Orthorhombic Ca2YAu3 from first principles

The starting structure is a calculated one from the Alexandria database (agm005709437).

The geometry is from r2SCAN (our DFT code, 500 eV cutoff) under symmetry constraints. Values from PBEsol (our DFT code) and the machine-learned potential PET-OMAD-S follow a separate relaxation.

Computing times, on virtual CPUs of a shared AMD EPYC server
Method | k-points | One run
r2SCAN (our DFT code) | 8×8×11 | 86 s on 1 CPU
r2SCAN (VASP) | 8×8×11 | not given
PBEsol (our DFT code) | 8×8×11 | 88 s on 1 CPU
v2-sregTM (VASP) | 8×8×11 | not given
r2SCAN+SOC (our DFT code) | 8×8×11 | 1.7 min on 2 CPUs
HSE06 (our DFT code) | 8×8×10 | 1.9 min on 12 CPUs
PET-OMAD-S | n/a | under 1 s on 1 CPU
One run is the wall time to compute the 6-atom cell from scratch, at fixed geometry with those k-points, plus any analysis of its bands, orbitals and charges, which differs between methods.

The density of states is a broadened average over interpolated bands, and can be 20% or more from the value at the Fermi level itself.

The crystal is orthorhombic (Cmmm). Its primitive cell in JSON:
{"lattice_angstrom": [[-2.5347, 7.6965, 0.0], [-2.5347, -7.6965, 0.0], [0.0, 0.0, 3.5815]], "species": ["Ca", "Ca", "Y", "Au", "Au", "Au"], "fractional": [[0.3311, 0.6689, 0.0], [0.6689, 0.3311, 0.0], [0.0, 0.0, 0.0], [0.5, 0.5, 0.5], [0.157, 0.843, 0.5], [0.843, 0.157, 0.5]]}

Property | Method and value
Formation energy (eV/atom) | r2SCAN gives −0.867, PBEsol gives −0.799, PET-OMAD-S gives −0.795
Volume per atom (Å³) | r2SCAN gives 23.29, PBEsol gives 22.62, PET-OMAD-S gives 22.59
Bulk modulus (GPa) | PBEsol gives 67, PET-OMAD-S gives 63
Density of states at E_F (states/eV per atom) | r2SCAN gives 0.58, PBEsol gives 0.59
Shear modulus (GPa) | PBEsol gives 27, PET-OMAD-S gives 28
Debye temperature from elasticity (K) | PBEsol gives 202, PET-OMAD-S gives 203
Highest phonon at Γ (cm⁻¹) | PBEsol gives 198, PET-OMAD-S gives 194

It has no band gap in r2SCAN. It has none in HSE06 either.

At 0 K, PBEsol finds no imaginary vibration at the zone centre.